Relaxed structures: GaAlBAs3

In GaAlBAs3, one Ga atom in 4 (site 1 of 2) was replaced by Si or In. All runs used one cell of 24 atoms, in which the atoms and the lattice relaxed.

GaAlBAs3 (Pm), relaxed in r2SCAN:
{"group": "Pm", "cell": {"a": 6.654, "b": 3.785, "c": 9.332, "beta": 90.87}, "sites": [["Al", "1a", 0.0044, 0, 0.0109], ["Al", "1b", 0.1629, 0.5, 0.6678], ["As", "1a", 0.331, 0, 0.576], ["As", "1a", 0.6522, 0, 0.9272], ["As", "1a", 0.9668, 0, 0.2673], ["As", "1b", 0.2039, 0.5, 0.9328], ["As", "1b", 0.5251, 0.5, 0.2328], ["As", "1b", 0.8262, 0.5, 0.5614], ["B", "1b", 0.5126, 0.5, 0.0046], ["B", "1b", 0.8205, 0.5, 0.3334], ["Ga", "1a", 0.3312, 0, 0.3199], ["Ga", "1a", 0.6634, 0, 0.666]]}

GaAlBAs3 (Pm), relaxed in r2SCAN+D3(BJ)-ATM:
{"group": "Pm", "cell": {"a": 6.632, "b": 3.77, "c": 9.301, "beta": 90.87}, "sites": [["Al", "1a", 0.1625, 0, 0.6681], ["Al", "1b", 0.0045, 0.5, 0.0109], ["As", "1a", 0.2042, 0, 0.9328], ["As", "1a", 0.5251, 0, 0.2327], ["As", "1a", 0.8261, 0, 0.5614], ["As", "1b", 0.3309, 0.5, 0.5758], ["As", "1b", 0.6524, 0.5, 0.9271], ["As", "1b", 0.9667, 0.5, 0.2673], ["B", "1a", 0.513, 0, 0.0045], ["B", "1a", 0.8205, 0, 0.3334], ["Ga", "1b", 0.3309, 0.5, 0.3197], ["Ga", "1b", 0.6633, 0.5, 0.6661]]}

Si substituting for Ga (site 1 of 2) in GaAlBAs3 (Pm), 1 in 4, relaxed in r2SCAN:
24
Lattice="0 7.6123 0 6.6341 3.8062 0.0269 -0.0387 -3.8062 -9.251" pbc="T T T"
B 3.174 -1.866 -9.223
B 3.174 1.866 -9.223
Al 6.561 3.806 -9.135
Al 6.555 7.612 -9.113
As 3.109 1.906 -7.1
As 3.109 5.707 -7.1
As 0.208 0 -6.775
As 0.217 3.806 -6.73
Ga 4.404 0 -6.33
Ga 4.413 3.806 -6.329
B 1.179 1.873 -6.179
B 1.179 5.74 -6.179
As 1.156 1.887 -4.03
As 1.156 5.725 -4.03
As 4.441 3.806 -3.938
As 4.393 7.612 -3.898
Ga 2.267 3.806 -3.053
Si 2.219 7.612 -3.089
Al 5.532 5.686 -3.006
Al 5.532 9.538 -3.006
As 2.296 7.612 -0.69
As 2.304 3.806 -0.647
As 5.266 5.703 -0.569
As 5.266 9.521 -0.569

Si substituting for Ga (site 1 of 2) in GaAlBAs3 (Pm), 1 in 4, relaxed in PBEsol:
24
Lattice="0 7.5627 0 6.63 3.7813 0.0315 -0.0453 -3.7813 -9.2235" pbc="T T T"
B 3.144 -1.862 -9.193
B 3.144 1.862 -9.193
Al 6.545 3.781 -9.103
Al 6.533 7.563 -9.075
As 3.089 1.897 -7.083
As 3.089 5.666 -7.083
As 0.223 0 -6.748
As 0.229 3.781 -6.697
Ga 4.404 0 -6.331
Ga 4.421 3.781 -6.33
B 1.179 1.863 -6.153
B 1.179 5.699 -6.153
As 1.158 1.881 -4.023
As 1.158 5.681 -4.023
As 4.448 3.781 -3.94
As 4.395 7.563 -3.9
Si 2.226 7.563 -3.077
Ga 2.281 3.781 -3.042
Al 5.537 5.651 -2.982
Al 5.537 9.475 -2.982
As 2.29 7.563 -0.677
As 2.299 3.781 -0.642
As 5.231 5.668 -0.548
As 5.231 9.458 -0.548

Si substituting for Ga (site 1 of 2) in GaAlBAs3 (Pm), 1 in 4, relaxed in r2SCAN+D3(BJ)-ATM:
24
Lattice="0 7.5826 0 6.6116 3.7913 0.026 -0.0376 -3.7913 -9.2156" pbc="T T T"
B 3.16 -1.86 -9.189
B 3.16 1.86 -9.189
Al 6.539 3.791 -9.102
Al 6.532 7.583 -9.079
As 3.098 1.899 -7.073
As 3.098 5.684 -7.073
As 0.21 0 -6.749
As 0.218 3.791 -6.703
Ga 4.391 0 -6.309
Ga 4.402 3.791 -6.308
B 1.175 1.866 -6.154
B 1.175 5.717 -6.154
As 1.153 1.88 -4.014
As 1.153 5.702 -4.014
As 4.427 3.791 -3.925
As 4.38 7.583 -3.886
Si 2.213 7.583 -3.077
Ga 2.26 3.791 -3.041
Al 5.517 5.664 -2.993
Al 5.517 9.501 -2.993
As 2.287 7.583 -0.687
As 2.294 3.791 -0.645
As 5.245 5.681 -0.567
As 5.245 9.484 -0.567

In substituting for Ga (site 1 of 2) in GaAlBAs3 (Pm), 1 in 4, relaxed in r2SCAN:
24
Lattice="0 7.6217 0 6.6889 3.8109 0.0621 -0.0875 -3.8109 -9.4273" pbc="T T T"
B 3.201 -1.899 -9.316
B 3.201 1.899 -9.316
Al 6.58 3.811 -9.262
Al 6.57 7.622 -9.267
As 3.118 1.897 -7.186
As 3.118 5.725 -7.186
As 0.149 0 -6.917
As 0.139 3.811 -6.947
Ga 4.418 0 -6.361
Ga 4.41 3.811 -6.359
B 1.127 1.923 -6.307
B 1.127 5.698 -6.307
As 1.071 1.979 -4.188
As 1.071 5.643 -4.188
As 4.429 3.811 -3.953
As 4.52 7.622 -3.983
Ga 2.21 3.811 -3.134
Al 5.564 5.713 -3.089
In 2.194 7.622 -3.081
Al 5.564 9.53 -3.089
As 2.33 3.811 -0.658
As 5.336 5.719 -0.595
As 5.336 9.525 -0.595
As 2.347 7.622 -0.526

In substituting for Ga (site 1 of 2) in GaAlBAs3 (Pm), 1 in 4, relaxed in PBEsol:
24
Lattice="0 7.5857 0 6.6709 3.7929 0.0625 -0.0879 -3.7929 -9.4049" pbc="T T T"
B 3.177 -1.887 -9.297
B 3.177 1.887 -9.297
Al 6.557 3.793 -9.233
Al 6.545 7.586 -9.241
As 3.102 1.886 -7.178
As 3.102 5.699 -7.178
As 0.167 0 -6.889
As 0.156 3.793 -6.92
Ga 4.415 0 -6.356
Ga 4.405 3.793 -6.36
B 1.13 1.913 -6.294
B 1.13 5.673 -6.294
As 1.074 1.97 -4.188
As 1.074 5.615 -4.188
As 4.417 3.793 -3.955
As 4.508 7.586 -3.978
Ga 2.207 3.793 -3.12
Al 5.557 5.683 -3.073
In 2.188 7.586 -3.068
Al 5.557 9.488 -3.073
As 2.326 3.793 -0.652
As 5.297 5.692 -0.583
As 5.297 9.479 -0.583
As 2.341 7.586 -0.519

In substituting for Ga (site 1 of 2) in GaAlBAs3 (Pm), 1 in 4, relaxed in r2SCAN+D3(BJ)-ATM:
24
Lattice="0 7.5928 0 6.6662 3.7964 0.0626 -0.0881 -3.7964 -9.3965" pbc="T T T"
B 3.187 -1.891 -9.286
B 3.187 1.891 -9.286
Al 6.557 3.796 -9.232
Al 6.546 7.593 -9.237
As 3.107 1.889 -7.163
As 3.107 5.704 -7.163
As 0.148 0 -6.894
As 0.138 3.796 -6.924
Ga 4.404 0 -6.341
B 1.123 1.916 -6.287
Ga 4.395 3.796 -6.34
B 1.123 5.677 -6.287
As 1.067 1.972 -4.174
As 1.067 5.621 -4.174
As 4.506 7.593 -3.97
As 4.414 3.796 -3.941
Ga 2.202 3.796 -3.122
Al 5.546 5.691 -3.076
In 2.186 7.593 -3.069
Al 5.546 9.495 -3.076
As 2.321 3.796 -0.657
As 5.316 5.697 -0.592
As 5.316 9.488 -0.592
As 2.339 7.593 -0.523
